Relaxed structures: TiTa2Ge6

The outermost plane of Ta on both faces of a (001) film of TiTa2Ge6 was replaced by Zr, Nb or Mo. The film has 18 atoms in its cell. They relaxed, at the in-plane lattice that an earlier step gave it.

A (001) film of TiTa2Ge6, about 14 Å thick ({0001} on the underlying hexagonal axes), relaxed in PBEsol:
18
Lattice="4.9154 -0.0001 0 -2.4472 4.2509 0 0 0 24.2619" pbc="T T F"
Ge 0.065 1.327 6.359
Ge 2.403 2.923 6.359
Ta 2.458 0 6.618
Ge 2.499 1.466 8.719
Ge -0.031 2.785 8.719
Ti 0 0 8.778
Ge 3.688 0.711 10.981
Ta 1.234 2.125 11.008
Ge -1.22 3.539 10.981
Ta 2.458 0 13.254
Ge 0.001 1.419 13.281
Ge 2.467 2.832 13.281
Ti 0 0 15.484
Ge 2.523 1.425 15.542
Ge -0.055 2.826 15.542
Ta 1.234 2.125 17.644
Ge 3.735 0.61 17.903
Ge -1.267 3.641 17.903

A (001) film of TiTa2Ge6, about 14 Å thick ({0001} on the underlying hexagonal axes), relaxed in r2SCAN:
18
Lattice="4.9154 -0.0001 0 -2.4472 4.2509 0 0 0 24.2619" pbc="T T F"
Ge 0.083 1.29 6.299
Ge 2.385 2.961 6.299
Ta 2.458 0 6.602
Ge 2.508 1.471 8.7
Ge -0.04 2.78 8.7
Ti 0 0 8.768
Ge 3.686 0.716 10.976
Ta 1.234 2.125 11.003
Ge -1.218 3.535 10.976
Ta 2.458 0 13.259
Ge -0.001 1.423 13.286
Ge 2.47 2.828 13.286
Ti 0 0 15.494
Ge 2.532 1.431 15.562
Ge -0.064 2.82 15.562
Ta 1.234 2.125 17.66
Ge 3.758 0.576 17.963
Ge -1.29 3.675 17.963

A (001) film of TiTa2Ge6, about 14 Å thick ({0001} on the underlying hexagonal axes), with Zr for the outermost Ta, relaxed in PBEsol:
18
Lattice="4.9154 -0.0001 0 -2.4472 4.2509 0 0 0 24.5453" pbc="T T F"
Zr 2.458 0 6.54
Ge 0.025 1.355 6.604
Ge 2.443 2.896 6.604
Ti 0 0 8.941
Ge 2.501 1.446 8.852
Ge -0.033 2.805 8.852
Ge 3.689 0.719 11.131
Ta 1.234 2.125 11.136
Ge -1.221 3.532 11.131
Ta 2.458 0 13.41
Ge -0.006 1.421 13.415
Ge 2.474 2.83 13.415
Ti 0 0 15.604
Ge 2.507 1.437 15.693
Ge -0.039 2.814 15.693
Ge 3.731 0.659 17.941
Ge -1.263 3.592 17.941
Zr 1.234 2.125 18.005

A (001) film of TiTa2Ge6, about 14 Å thick ({0001} on the underlying hexagonal axes), with Zr for the outermost Ta, relaxed in r2SCAN:
18
Lattice="4.9154 -0.0001 0 -2.4472 4.2509 0 0 0 24.5453" pbc="T T F"
Zr 2.458 0 6.499
Ge 0.029 1.345 6.574
Ge 2.439 2.906 6.574
Ge 2.511 1.453 8.833
Ge -0.042 2.797 8.833
Ti 0 0 8.929
Ge 3.688 0.723 11.127
Ta 1.234 2.125 11.128
Ge -1.219 3.528 11.127
Ta 2.458 0 13.417
Ge -0.008 1.425 13.418
Ge 2.476 2.826 13.418
Ti 0 0 15.616
Ge 2.517 1.441 15.713
Ge -0.049 2.809 15.713
Ge 3.738 0.651 17.972
Zr 1.234 2.125 18.047
Ge -1.27 3.6 17.972

A (001) film of TiTa2Ge6, about 14 Å thick ({0001} on the underlying hexagonal axes), with Nb for the outermost Ta, relaxed in PBEsol:
18
Lattice="4.9154 -0.0001 0 -2.4472 4.2509 0 0 0 24.5453" pbc="T T F"
Ge 0.053 1.352 6.547
Ge 2.415 2.899 6.547
Nb 2.458 0 6.737
Ti 0 0 8.93
Ge 2.502 1.463 8.855
Ge -0.034 2.787 8.855
Ge 3.687 0.714 11.126
Ta 1.234 2.125 11.145
Ge -1.219 3.537 11.126
Ta 2.458 0 13.4
Ge -0.001 1.42 13.42
Ge 2.469 2.83 13.42
Ti 0 0 15.615
Ge 2.522 1.429 15.69
Ge -0.054 2.822 15.69
Nb 1.234 2.125 17.809
Ge 3.72 0.633 17.998
Ge -1.251 3.618 17.998

A (001) film of TiTa2Ge6, about 14 Å thick ({0001} on the underlying hexagonal axes), with Nb for the outermost Ta, relaxed in r2SCAN:
18
Lattice="4.9154 -0.0001 0 -2.4472 4.2509 0 0 0 24.5453" pbc="T T F"
Ge 0.074 1.327 6.502
Ge 2.394 2.924 6.502
Nb 2.458 0 6.712
Ge 2.513 1.47 8.834
Ge -0.044 2.781 8.834
Ti 0 0 8.921
Ge 3.685 0.718 11.122
Ta 1.234 2.125 11.138
Ge -1.217 3.533 11.122
Ta 2.458 0 13.408
Ge -0.003 1.425 13.423
Ge 2.471 2.826 13.423
Ti 0 0 15.625
Ge 2.533 1.435 15.711
Ge -0.065 2.816 15.711
Nb 1.234 2.125 17.834
Ge 3.731 0.603 18.044
Ge -1.263 3.648 18.044

A (001) film of TiTa2Ge6, about 14 Å thick ({0001} on the underlying hexagonal axes), with Mo for the outermost Ta, relaxed in PBEsol:
18
Lattice="4.9154 -0.0001 0 -2.4472 4.2509 0 0 0 24.5453" pbc="T T F"
Ge 0.07 1.334 6.539
Ge 2.398 2.917 6.539
Mo 2.458 0 6.856
Ge 2.506 1.478 8.849
Ge -0.038 2.773 8.849
Ti 0 0 8.932
Ge 3.687 0.714 11.124
Ge -1.219 3.536 11.124
Ta 1.234 2.125 11.152
Ta 2.458 0 13.393
Ge -0.001 1.421 13.422
Ge 2.469 2.83 13.422
Ti 0 0 15.614
Ge 2.537 1.425 15.696
Ge -0.069 2.826 15.696
Mo 1.234 2.125 17.69
Ge 3.727 0.609 18.006
Ge -1.259 3.642 18.006

A (001) film of TiTa2Ge6, about 14 Å thick ({0001} on the underlying hexagonal axes), with Mo for the outermost Ta, relaxed in r2SCAN:
18
Lattice="4.9154 -0.0001 0 -2.4472 4.2509 0 0 0 24.5453" pbc="T T F"
Ge 0.07 1.313 6.501
Ge 2.398 2.938 6.501
Mo 2.458 0 6.832
Ge 2.514 1.486 8.822
Ge -0.046 2.764 8.822
Ti 0 0 8.919
Ge 3.684 0.719 11.119
Ta 1.234 2.125 11.145
Ge -1.216 3.532 11.119
Ta 2.458 0 13.4
Ge -0.003 1.426 13.426
Ge 2.471 2.825 13.426
Ti 0 0 15.626
Ge 2.548 1.428 15.723
Ge -0.08 2.823 15.723
Mo 1.234 2.125 17.714
Ge 3.744 0.599 18.045
Ge -1.276 3.652 18.045
